Relaxed structures: PbGe4S2Te3

In PbGe4S2Te3, a fraction x of the S atoms was replaced by Se. Every composition used one cell of 20 atoms with 4 of these sites, and the atoms and the lattice relaxed.

PbGe4S2Te3 (Cm), relaxed in r2SCAN (VASP):
{"group": "Cm", "cell": {"a": 7.784, "b": 4.104, "c": 16.759, "beta": 96.08}, "sites": [["Ge", "2a", 0.0268, 0, 0.0199], ["Ge", "2a", 0.12, 0.5, 0.8125], ["Ge", "2a", 0.2104, 0, 0.6049], ["Ge", "2a", 0.4274, 0, 0.1889], ["Pb", "2a", 0.2818, 0.5, 0.3771], ["S", "2a", 0.0409, 0, 0.2691], ["S", "2a", 0.149, 0.5, 0.0972], ["Te", "2a", 0.2714, 0, 0.9103], ["Te", "2a", 0.3662, 0.5, 0.7028], ["Te", "2a", 0.4591, 0, 0.4963]]}

PbGe4S2Te3 (Cm), relaxed in PBEsol (GPAW):
{"group": "Cm", "cell": {"a": 7.298, "b": 4.069, "c": 16.75, "beta": 97.61}, "sites": [["Ge", "2a", 0.0193, 0, 0.019], ["Ge", "2a", 0.1071, 0.5, 0.8109], ["Ge", "2a", 0.1949, 0, 0.6036], ["Ge", "2a", 0.415, 0, 0.1861], ["Pb", "2a", 0.2787, 0.5, 0.3748], ["S", "2a", 0.0506, 0, 0.2692], ["S", "2a", 0.1639, 0.5, 0.0992], ["Te", "2a", 0.2809, 0, 0.9118], ["Te", "2a", 0.3743, 0.5, 0.7047], ["Te", "2a", 0.4683, 0, 0.4998]]}

Pb2Ge8SeS3Te6 (Cm), relaxed in PBEsol (GPAW):
{"group": "Cm", "cell": {"a": 33.51, "b": 4.082, "c": 7.307, "beta": 94.86}, "sites": [["Ge", "2a", 0.0953, 0.5, 0.2013], ["Ge", "2a", 0.0954, 0, 0.7032], ["Ge", "2a", 0.1981, 0.5, 0.8926], ["Ge", "2a", 0.1983, 0, 0.3944], ["Ge", "2a", 0.4047, 0, 0.8083], ["Ge", "2a", 0.4056, 0.5, 0.3279], ["Ge", "2a", 0.4911, 0, 0.5087], ["Ge", "2a", 0.4931, 0.5, 0.0101], ["Pb", "2a", 0.3111, 0.5, 0.5895], ["Pb", "2a", 0.3123, 0, 0.0922], ["S", "2a", 0.364, 0, 0.4237], ["S", "2a", 0.3645, 0.5, 0.9076], ["S", "2a", 0.4507, 0.5, 0.611], ["Se", "2a", 0.4498, 0, 0.1234], ["Te", "2a", 0.0454, 0, 0.3264], ["Te", "2a", 0.0454, 0.5, 0.8248], ["Te", "2a", 0.1482, 0, 0.0229], ["Te", "2a", 0.1482, 0.5, 0.5221], ["Te", "2a", 0.2496, 0, 0.7205], ["Te", "2a", 0.2501, 0.5, 0.2164]]}

PbGe4SeSTe3 (Cm), relaxed in PBEsol (GPAW):
{"group": "Cm", "cell": {"a": 33.711, "b": 4.096, "c": 7.323, "beta": 94.89}, "sites": [["Ge", "2a", 0.0059, 0, 0.9912], ["Ge", "2a", 0.0082, 0.5, 0.4903], ["Ge", "2a", 0.0914, 0, 0.6774], ["Ge", "2a", 0.0953, 0.5, 0.1882], ["Ge", "2a", 0.3025, 0, 0.1053], ["Ge", "2a", 0.3029, 0.5, 0.6067], ["Ge", "2a", 0.4046, 0.5, 0.2968], ["Ge", "2a", 0.4047, 0, 0.7982], ["Pb", "2a", 0.1898, 0.5, 0.9141], ["Pb", "2a", 0.1906, 0, 0.4037], ["S", "2a", 0.048, 0, 0.3901], ["S", "2a", 0.1351, 0, 0.0905], ["Se", "2a", 0.0487, 0.5, 0.8773], ["Se", "2a", 0.1364, 0.5, 0.5755], ["Te", "2a", 0.2503, 0, 0.7823], ["Te", "2a", 0.2523, 0.5, 0.2804], ["Te", "2a", 0.3521, 0.5, 0.9773], ["Te", "2a", 0.3522, 0, 0.478], ["Te", "2a", 0.454, 0.5, 0.6745], ["Te", "2a", 0.4541, 0, 0.1751]]}

Pb2Ge8Se3STe6 (Cm), relaxed in PBEsol (GPAW):
{"group": "Cm", "cell": {"a": 33.854, "b": 4.112, "c": 7.328, "beta": 94.86}, "sites": [["Ge", "2a", 0.0952, 0, 0.7018], ["Ge", "2a", 0.0954, 0.5, 0.2035], ["Ge", "2a", 0.1966, 0.5, 0.8951], ["Ge", "2a", 0.1966, 0, 0.3937], ["Ge", "2a", 0.4075, 0.5, 0.3059], ["Ge", "2a", 0.4087, 0, 0.8224], ["Ge", "2a", 0.4924, 0.5, 0.0087], ["Ge", "2a", 0.4946, 0, 0.5095], ["Pb", "2a", 0.3081, 0, 0.0907], ["Pb", "2a", 0.3084, 0.5, 0.5916], ["S", "2a", 0.453, 0, 0.109], ["Se", "2a", 0.3641, 0.5, 0.9246], ["Se", "2a", 0.3648, 0, 0.4156], ["Se", "2a", 0.4523, 0.5, 0.6221], ["Te", "2a", 0.0463, 0, 0.3242], ["Te", "2a", 0.0463, 0.5, 0.8257], ["Te", "2a", 0.1475, 0, 0.0222], ["Te", "2a", 0.1477, 0.5, 0.5227], ["Te", "2a", 0.2476, 0.5, 0.22], ["Te", "2a", 0.2479, 0, 0.7181]]}

PbGe4Se2Te3 (Cm), relaxed in r2SCAN (VASP):
{"group": "Cm", "cell": {"a": 7.779, "b": 4.16, "c": 17.177, "beta": 96.2}, "sites": [["Ge", "2a", 0.0233, 0, 0.0108], ["Ge", "2a", 0.1197, 0.5, 0.8093], ["Ge", "2a", 0.2115, 0, 0.6079], ["Ge", "2a", 0.4191, 0, 0.1891], ["Pb", "2a", 0.2832, 0.5, 0.3869], ["Se", "2a", 0.0448, 0, 0.2737], ["Se", "2a", 0.1555, 0.5, 0.0935], ["Te", "2a", 0.2694, 0, 0.9039], ["Te", "2a", 0.3662, 0.5, 0.7022], ["Te", "2a", 0.4603, 0, 0.5017]]}

PbGe4Se2Te3 (Cm), relaxed in PBEsol (GPAW):
{"group": "Cm", "cell": {"a": 7.329, "b": 4.125, "c": 17.105, "beta": 97.51}, "sites": [["Ge", "2a", 0.0128, 0, 0.01], ["Ge", "2a", 0.1064, 0.5, 0.808], ["Ge", "2a", 0.1978, 0, 0.6068], ["Ge", "2a", 0.4049, 0, 0.1872], ["Pb", "2a", 0.2836, 0.5, 0.3851], ["Se", "2a", 0.057, 0, 0.2731], ["Se", "2a", 0.1669, 0.5, 0.0948], ["Te", "2a", 0.2773, 0, 0.905], ["Te", "2a", 0.3745, 0.5, 0.7039], ["Te", "2a", 0.4718, 0, 0.505]]}
